Relaxed structures: MnFe3Ni4

The amount of Cr in MnFe3Ni4 was varied, by putting it in place of one Fe atom (next to 4 Fe and 8 Ni) in cells of 32 and 16 atoms. In each cell the atoms and the lattice relaxed.

Cr substituting for Fe (next to 4 Fe and 8 Ni) in MnFe3Ni4 (I4/mmm), 8.33% Cr, spin-polarized, relaxed in PBE (VASP) (doubtful):
{"group": "I4/mmm", "cell": {"a": 7.129, "c": 14.345}, "sites": [["Cr", "2b", 0, 0, 0.5], ["Fe", "2a", 0, 0, 0], ["Fe", "4d", 0, 0.5, 0.25], ["Fe", "8f", 0.25, 0.25, 0.25], ["Fe", "8h", 0.2487, 0.2487, 0.5], ["Mn", "4c", 0, 0.5, 0], ["Mn", "4e", 0, 0, 0.2495], ["Ni", "16n", 0, 0.2491, 0.3751], ["Ni", "16n", 0, 0.2499, 0.1247]]}

Cr substituting for Fe (next to 4 Fe and 8 Ni) in MnFe3Ni4 (I4/mmm), 16.7% Cr, spin-polarized, relaxed in PBE (VASP) (doubtful):
{"group": "P4/mmm", "cell": {"a": 5.023, "c": 7.211}, "sites": [["Cr", "1b", 0, 0, 0.5], ["Fe", "1c", 0.5, 0.5, 0], ["Fe", "2e", 0, 0.5, 0.5], ["Fe", "2f", 0, 0.5, 0], ["Mn", "1a", 0, 0, 0], ["Mn", "1d", 0.5, 0.5, 0.5], ["Ni", "8r", 0.249, 0.249, 0.2508]]}
